Relaxed structures: Li2VO3

Films of Li2VO3 with (010) faces were cut to different thicknesses. Each has the bulk's composition, and bare surfaces. Indices refer to the conventional cell of the ordered crystal (Cc). On the cubic axes of the simpler crystal in which Li and V aren't told apart, (010) is of the type {110}. The in-plane lattice was held at the bulk's, and all atoms relaxed.

The (010) surface of Li2VO3 (Cc), 4.2 Å film, spin-polarized, relaxed in PBE:
12
Lattice="5.0233 -0.0029 0 -2.0457 4.7783 0 0 0 16.0034" pbc="T T F"
Li -0.24 1.976 5.984
O 0.837 3.562 6.028
O 0.868 0.835 6.903
V 2.363 0.021 7.095
O 3.438 1.556 7.266
Li 1.788 2.548 7.299
Li 0.299 0.161 8.705
O -0.097 3.947 8.738
V 3.852 2.409 8.908
O 2.357 3.223 9.101
O 4.372 1.172 9.976
Li 1.248 4.363 10.019

The (010) surface of Li2VO3 (Cc), 8.5 Å film, spin-polarized, relaxed in PBE:
24
Lattice="5.0233 -0.0029 0 -2.0457 4.7783 0 0 0 20.2514" pbc="T T F"
O 1.116 4.324 5.513
Li -0.577 2 6.403
O 0.921 0.981 6.519
V 2.321 0.051 6.815
O 3.329 1.099 7.87
O -0.216 3.448 7.852
Li 1.478 2.274 8.035
Li 0.008 0.006 8.133
O 2.353 3.427 9.376
O 0.66 1.225 9.455
V 4.025 2.314 9.45
Li 0.644 4.624 9.518
Li -1.868 4.626 10.734
O 3.172 1.224 10.796
V 1.513 2.316 10.801
O -0.159 3.428 10.875
Li 2.52 0.004 12.119
Li 3.99 2.273 12.216
O 0.817 1.101 12.381
O 2.296 3.447 12.399
V 4.832 0.05 13.436
O 3.432 0.98 13.733
Li 1.935 1.999 13.848
O -1.395 4.326 14.738

The (010) surface of Li2VO3 (Cc), 12.7 Å film, spin-polarized, relaxed in PBE:
36
Lattice="5.0233 -0.0029 0 -2.0457 4.7783 0 0 0 24.4994" pbc="T T F"
O 1.111 4.419 5.476
Li -0.602 1.994 6.391
O 0.93 1.035 6.53
V 2.315 0.08 6.8
O -0.253 3.46 7.801
O 3.342 1.085 7.88
Li 1.427 2.287 8.067
Li -2.023 4.777 8.17
V 3.986 2.329 9.449
O 2.334 3.389 9.392
O 0.616 1.266 9.482
Li 0.651 4.625 9.495
O 3.114 1.253 10.749
O -0.182 3.419 10.728
Li -1.957 4.668 10.807
V 1.476 2.305 10.912
O 2.225 3.513 12.229
Li 0.469 4.705 12.192
O 0.737 1.125 12.27
Li 4.003 2.315 12.307
V 2.965 4.693 13.587
Li 1.577 2.278 13.693
O 3.353 1.028 13.771
O -0.421 3.644 13.75
Li -0.838 2.238 15.005
O 2.105 3.654 15.017
O 0.845 1.001 15.107
V 0.451 4.72 15.051
Li 1.511 2.386 16.33
Li 2.915 4.674 16.433
O -0.193 3.475 16.619
O 3.281 1.069 16.698
V 3.803 2.468 17.7
O 2.419 3.423 17.969
Li 0.887 4.381 18.108
O -0.378 2.032 19.023
